Relaxed structures: Pt2Ag

In Pt2Ag, a fraction x of the Ag atoms was replaced by Cu. Every composition used one cell of 12 atoms with 4 of these sites, and the atoms and the lattice relaxed.

Pt2Ag (I41/amd), relaxed in PBEsol:
{"group": "I4_1/amd", "origin": 2, "cell": {"a": 5.207, "c": 7.388}, "sites": [["Ag", "4a", 0, 0.25, 0.875], ["Pt", "8d", 0, 0, 0.5]]}

Pt4CuAg (I-4m2), relaxed in PBEsol:
{"group": "I-4m2", "cell": {"a": 5.165, "c": 7.332}, "sites": [["Ag", "2d", 0, 0.5, 0.75], ["Cu", "2a", 0, 0, 0], ["Pt", "8i", 0, 0.2503, 0.3749]]}

Pt2Cu (I41/amd), relaxed in PBEsol:
{"group": "I4_1/amd", "origin": 2, "cell": {"a": 5.121, "c": 7.273}, "sites": [["Cu", "4a", 0, 0.25, 0.875], ["Pt", "8d", 0, 0, 0.5]]}
